Monoclinic Cd2I3Cl3 from first principles

This crystal was built from CdI3 (C2) by replacing 50% of the I by Cl in an ordered pattern.

The geometry is from PBEsol (our DFT code, 420 eV cutoff) under symmetry constraints. Single-point runs followed with the hybrid DD-PBE0 (VASP). Values from the hybrid HSE06 (our DFT code) follow a separate relaxation.

Computing times, on virtual CPUs of a shared AMD EPYC server
Method | k-points | One run
PBEsol (our DFT code) | 5×5×3 | 76 s on 1 CPU
DD-PBE0 (VASP) | 3×3×2 | not given
HSE06 (our DFT code) | 3×3×2 | 86 s on 2 CPUs
One run is the wall time to compute the 8-atom cell from scratch, at fixed geometry with those k-points, plus any analysis of its bands, orbitals and charges, which differs between methods. One run of DD-PBE0 (VASP) leaves out the run for its permittivity. Semilocal runs correct the energies, forces and stresses of HSE06 (our DFT code) for a coarse k-mesh, and a single run's time leaves them out.

The DD-PBE0 k-mesh misses a band edge, which was reached by a step of 0.14 eV along the PBEsol bands. Spin-orbit coupling is left out of the properties listed below, though the crystal holds I. The formation energy's elemental references include the I2 molecule. DD-PBE0 is a dielectric-dependent global hybrid on PBE, whose share of exact exchange is 1/ε∞. By the cell's electronic permittivity in r2SCAN, 1/ε∞ is 31.8%. The HSE06 k-mesh is coarse, which can put its gap about 0.05 eV off.

The crystal is monoclinic (C2). Its primitive cell in extended XYZ format, in Å:
8
Lattice="6.2937 -3.2411 -0.2865 6.2937 3.2411 -0.2865 -5.5899 0 8.4992" pbc="T T T"
Cd 1.971 -0.024 0.527
Cd 5.026 -0.024 7.399
Cl 6.294 1.791 -0.286
Cl 1.397 1.432 2.503
Cl 5.601 1.432 5.424
I 3.499 1.411 3.963
I 2.956 -1.619 6.539
I 4.042 -1.619 1.387

Property | PBEsol | HSE06 | DD-PBE0
Band gap (eV) | 2.19 | 3.42 | 4.60
Formation energy (eV/atom) | −0.764 | −0.808 | n/a
Volume per atom (Å³) | 42.05 | 48.25 | n/a
Bulk modulus (GPa) | n/a | 3 | n/a

In PBEsol the gap is indirect; the valence edge is mainly I p; the conduction edge is mainly I p and Cl p. Local-orbital LDA in the program CP2K has no result, as its relaxation didn't settle in 14 steps. r2SCAN in the program VASP has no result, as it relaxes the crystal to another structure.

At 0 K, PBEsol finds almost no stiffness against one strain, though PBEsol in the program VASP finds no imaginary vibration at the zone centre.